Relaxed structures: WMoC

A uniaxial stress strained WMoC along [110]. Positive strain is tensile. The atoms and the rest of the lattice relaxed, so that the only stress is the imposed one.

WMoC (I-4m2), -1.6% uniaxial strain along [110], relaxed in PBEsol (VASP):
{"group": "F222", "cell": {"a": 5.946, "b": 6.079, "c": 8.017}, "sites": [["C", "4b", 0, 0, 0.5], ["C", "4c", 0.25, 0.25, 0.25], ["Mo", "8h", 0.25, 0.25, 0.5108], ["W", "8g", 0, 0, 0.2434]]}

WMoC (I-4m2), -0.8% uniaxial strain along [110], relaxed in PBEsol (VASP):
{"group": "F222", "cell": {"a": 5.994, "b": 6.06, "c": 8.003}, "sites": [["C", "4b", 0, 0, 0.5], ["C", "4c", 0.25, 0.25, 0.25], ["Mo", "8h", 0.25, 0.25, 0.511], ["W", "8g", 0, 0, 0.2431]]}

WMoC (I-4m2), +0.8% uniaxial strain along [110], relaxed in PBEsol (VASP):
{"group": "F222", "cell": {"a": 6.026, "b": 6.091, "c": 7.976}, "sites": [["C", "4b", 0, 0, 0.5], ["C", "4d", 0.25, 0.25, 0.75], ["Mo", "8h", 0.25, 0.25, 0.0113], ["W", "8g", 0, 0, 0.2427]]}

WMoC (I-4m2), +1.6% uniaxial strain along [110], relaxed in PBEsol (VASP):
{"group": "F222", "cell": {"a": 6.009, "b": 6.139, "c": 7.962}, "sites": [["C", "4b", 0, 0, 0.5], ["C", "4d", 0.25, 0.25, 0.75], ["Mo", "8h", 0.25, 0.25, 0.0115], ["W", "8g", 0, 0, 0.2425]]}

WMoC (I-4m2), +1.6% uniaxial strain along [110], other dimensions held, relaxed in PBEsol (VASP):
{"group": "F222", "cell": {"a": 6.042, "b": 6.139, "c": 7.99}, "sites": [["C", "4b", 0, 0, 0.5], ["C", "4d", 0.25, 0.25, 0.75], ["Mo", "8h", 0.25, 0.25, 0.011], ["W", "8g", 0, 0, 0.2431]]}
